Relaxed structures: V4C3N

One point defect at a time was put into V4C3N: C vacancy; N vacancy; V vacancy (next to 4 C and 2 N). The perfect cell has 32 atoms. Its lattice was held, and the atoms relaxed.

A neutral C vacancy in V4C3N (Pm-3m), 32-atom cell, relaxed in PBEsol (Quantum ESPRESSO):
{"group": "I4/mmm", "cell": {"a": 8.209, "c": 8.209}, "sites": [["C", "2b", 0, 0, 0.5], ["C", "4c", 0, 0.5, 0], ["C", "16n", 0, 0.2476, 0.2477], ["N", "8h", 0.2482, 0.2482, 0], ["V", "4d", 0, 0.5, 0.25], ["V", "4e", 0, 0, 0.2645], ["V", "8f", 0.25, 0.25, 0.25], ["V", "8i", 0, 0.265, 0], ["V", "8j", 0, 0.2515, 0.5]]}

A neutral N vacancy in V4C3N (Pm-3m), 32-atom cell, relaxed in PBEsol (Quantum ESPRESSO):
{"group": "Im-3m", "cell": {"a": 8.209}, "sites": [["C", "24h", 0, 0.2478, 0.2478], ["N", "6b", 0, 0, 0.5], ["V", "8c", 0.25, 0.25, 0.25], ["V", "12d", 0, 0.25, 0.5], ["V", "12e", 0, 0, 0.2684]]}

A neutral V vacancy (next to 4 C and 2 N) in V4C3N (Pm-3m), 32-atom cell, relaxed in PBEsol (Quantum ESPRESSO):
{"group": "I4/mmm", "cell": {"a": 8.209, "c": 8.209}, "sites": [["C", "8f", 0.25, 0.25, 0.25], ["C", "8i", 0, 0.2479, 0], ["C", "8j", 0, 0.2505, 0.5], ["N", "4d", 0, 0.5, 0.25], ["N", "4e", 0, 0, 0.2483], ["V", "2b", 0, 0, 0.5], ["V", "4c", 0, 0.5, 0], ["V", "8h", 0.2464, 0.2464, 0], ["V", "16n", 0, 0.2402, 0.2453]]}
